Relaxed structures: Ga2Al3P4As

Films of Ga2Al3P4As with (11-20) faces were cut to different thicknesses. Each has the bulk's composition, and bare surfaces. Indices refer to the conventional cell of the ordered crystal (R3m). The in-plane lattice was held at the bulk's, and all atoms relaxed.

Ga2Al3P4As (R3m), relaxed in PBEsol (VASP):
{"group": "R3m", "cell": {"a": 3.89, "c": 47.631}, "sites": [["Al", "3a", 0, 0, 0.4006], ["Al", "3a", 0, 0, 0.5983], ["Al", "3a", 0, 0, 0.8], ["As", "3a", 0, 0, 0.6499], ["Ga", "3a", 0, 0, 0.0017], ["Ga", "3a", 0, 0, 0.1993], ["P", "3a", 0, 0, 0.0511], ["P", "3a", 0, 0, 0.2489], ["P", "3a", 0, 0, 0.4505], ["P", "3a", 0, 0, 0.8497]]}

The (11-20) surface of Ga2Al3P4As (R3m), 3.9 Å film, relaxed in PBEsol (VASP):
20
Lattice="16.0339 0.0004 0 -0.9436 6.6722 0 0 0 14.9452" pbc="T T F"
As 14.945 1.17 6.166
P 8.336 2.491 6.349
P 1.747 3.855 6.315
P 11.153 5.111 6.317
P 4.551 6.535 6.332
Al 12.867 0.446 7.226
Ga -0.303 3.222 7.205
Ga 9.104 4.503 7.212
Al 6.283 1.853 7.253
Al 2.524 5.845 7.251
Ga 9.576 1.167 7.733
Al 2.995 2.509 7.695
Al 12.395 3.782 7.72
Al 5.811 5.189 7.692
Ga -0.775 6.558 7.74
P 2.219 0.519 8.63
P 11.625 1.775 8.628
P 5.023 3.199 8.613
P 7.864 5.827 8.596
As 14.473 4.506 8.779

The (11-20) surface of Ga2Al3P4As (R3m), 5.8 Å film, relaxed in PBEsol (VASP):
30
Lattice="16.0339 0.0004 0 -0.9436 6.6722 0 0 0 16.8904" pbc="T T F"
As 15.119 0.952 6.179
P 8.496 2.329 6.322
P 1.943 3.682 6.325
P 11.261 4.993 6.32
P 4.725 6.348 6.328
Ga -0.271 3.192 6.811
Al 12.822 0.502 6.87
Al 6.286 1.849 6.884
Ga 9.066 4.51 6.878
Al 2.524 5.865 6.894
Ga 15.904 0.21 8.445
P 2.248 0.5 8.445
Ga 9.258 1.48 8.445
P 11.632 1.805 8.445
Al 2.704 2.856 8.445
P 5.08 3.153 8.445
Al 12.01 4.176 8.445
As 14.47 4.474 8.445
Al 5.491 5.519 8.445
P 7.862 5.805 8.445
Al 12.822 0.502 10.02
Al 6.286 1.849 10.006
Ga 9.066 4.51 10.012
Al 2.524 5.865 9.996
Ga -0.271 3.192 10.079
P 8.496 2.329 10.568
P 1.943 3.682 10.565
P 11.261 4.993 10.57
P 4.725 6.348 10.562
As 15.119 0.952 10.711

The (11-20) surface of Ga2Al3P4As (R3m), 7.8 Å film, relaxed in PBEsol (VASP):
40
Lattice="16.0339 0.0004 0 -0.9436 6.6722 0 0 0 18.8356" pbc="T T F"
As 15.117 0.961 6.12
P 8.489 2.33 6.332
P 1.945 3.684 6.308
P 11.261 4.989 6.309
P 4.736 6.35 6.317
Ga -0.237 3.147 6.892
Al 12.884 0.449 6.982
Al 6.322 1.804 7.018
Ga 9.107 4.47 6.991
Al 2.579 5.818 7.008
Ga 15.985 0.135 8.279
Ga 9.323 1.412 8.345
Al 2.742 2.79 8.34
Al 12.084 4.093 8.325
Al 5.561 5.449 8.33
P 2.292 0.455 8.496
P 11.67 1.751 8.501
P 5.099 3.115 8.512
As 14.521 4.429 8.486
P 7.911 5.76 8.505
As 14.993 1.093 10.35
P 8.383 2.423 10.331
P 1.82 3.791 10.339
P 11.198 5.087 10.335
P 4.628 6.451 10.324
Al 12.556 0.757 10.51
Al 6.033 2.113 10.505
Ga 8.851 4.748 10.49
Al 2.27 6.127 10.496
Ga 15.513 3.471 10.557
Ga 9.579 1.134 11.845
Al 3.051 2.482 11.827
Al 5.851 5.14 11.818
Al 12.412 3.785 11.854
Ga -0.709 6.483 11.944
P 2.417 0.348 12.528
P 11.733 1.653 12.527
P 5.207 3.014 12.518
P 8.017 5.666 12.503
As 14.645 4.297 12.715
